Relaxed structures: HfSnGe2O8

In HfSnGe2O8, every Sn atom was replaced by Ti or Nb. Each began in the structure of HfSnGe2O8, and the atoms and the lattice relaxed within its symmetry.

HfTiGe2O8 (I-4m2), held on the lattice of HfSnGe2O8, relaxed in PBE (GPAW):
{"group": "I-4m2", "cell": {"a": 6.72, "c": 6.375}, "sites": [["Ge", "2b", 0, 0, 0.5], ["Ge", "2d", 0, 0.5, 0.75], ["Hf", "2a", 0, 0, 0], ["O", "8i", 0, 0.1918, 0.3026], ["O", "8i", 0, 0.3151, 0.951], ["Ti", "2c", 0, 0.5, 0.25]]}
